Crystal record: W2MoGe2Si4 (C2/m)

The starting structure is that of WSi2 (I4/mmm), with 1/3 of the W replaced by Mo and 1/3 of the Si replaced by Ge in one ordered arrangement.

r2SCAN: meta-GGA DFT (VASP), gave the structure
PBEsol: plane-wave DFT (GPAW), relaxed for itself
PET-OMat-S: machine-learned potential, relaxed for itself

Computing times, on virtual CPUs of a shared Intel Xeon server
Method | k-points | One run
r2SCAN (VASP) | 7×7×7 | not given
r2SCAN (GPAW) | 7×7×7 | 6.4 min on 8 CPUs
PBEsol (GPAW) | 7×7×7 | 3 min on 4 CPUs
PET-OMat-S | n/a | under 1 s on 1 CPU
One run is the wall time to compute the 9-atom cell from scratch, at fixed geometry with those k-points, plus any analysis of its bands, orbitals and charges, which differs between methods.

The density of states is a broadened average over interpolated bands, and can be 20% or more from the value at the Fermi level itself.

The crystal is monoclinic (C2/m). Its primitive cell in extended XYZ format, in Å:
9
Lattice="6.075 -2.296 -0.0137 6.075 2.296 -0.0137 -0.8369 0 4.505" pbc="T T T"
Si 8.638 0 0.478
Si 6.987 0 2.446
Si 4.326 0 2.032
Si 2.676 0 4
Ge 0.053 0 3.517
Ge 11.26 0 0.96
Mo 6.075 0 -0.014
W 9.523 0 2.979
W 1.79 0 1.499

Method | Formation energy (eV/atom) | Volume per atom (Å³) | Bulk modulus (GPa) | Density of states at E_F (states/eV per atom)
r2SCAN | −0.205 | 13.96 | n/a | 0.09
PBEsol | −0.351 | 13.88 | n/a | 0.12
PET-OMat-S | −0.234 | 14.20 | 194 | n/a

It has no band gap in r2SCAN, and the states at the Fermi level are mainly W d and Mo d.

At 0 K, PET-OMat-S finds no imaginary vibration in a supercell of 72 atoms.